Relaxed structures: FeGe

In FeGe, the spins of the Fe atoms were started parallel, alternating in sign from one plane of Fe to the next, or absent. The atoms, the lattice and the sizes of the moments relaxed in each state.

FeGe (P6/mmm), spins ferromagnetic, relaxed in PBEsol (Quantum ESPRESSO):
{"group": "P6/mmm", "cell": {"a": 4.896, "c": 3.987}, "sites": [["Fe", "3f", 0, 0.5, 0], ["Ge", "1a", 0, 0, 0], ["Ge", "2d", "1/3", "2/3", 0.5]]}

FeGe (P6/mmm), spins alternating (0001) planes, relaxed in PBEsol (Quantum ESPRESSO):
{"group": "P6/mmm", "cell": {"a": 4.901, "c": 3.978}, "sites": [["Fe", "3f", 0, 0.5, 0], ["Ge", "1a", 0, 0, 0], ["Ge", "2d", "1/3", "2/3", 0.5]]}

FeGe (P6/mmm), no spin, relaxed in PBEsol (Quantum ESPRESSO):
{"group": "P6/mmm", "cell": {"a": 4.928, "c": 3.867}, "sites": [["Fe", "3f", 0, 0.5, 0], ["Ge", "1a", 0, 0, 0], ["Ge", "2d", "1/3", "2/3", 0.5]]}
